Relaxed structures: Na2Hf2O5

In Na2Hf2O5, every Hf atom was replaced by Si or Sn. Each began in the structure of Na2Hf2O5, and the atoms and the lattice relaxed within its symmetry.

Na2Hf2O5 (P4/mmm), unstable to distortion according to a learned potential, relaxed in PBE:
{"group": "P4/mmm", "cell": {"a": 3.996, "c": 8.126}, "sites": [["Hf", "2h", 0.5, 0.5, 0.2545], ["Na", "1a", 0, 0, 0], ["Na", "1b", 0, 0, 0.5], ["O", "1d", 0.5, 0.5, 0.5], ["O", "4i", 0, 0.5, 0.2024]]}
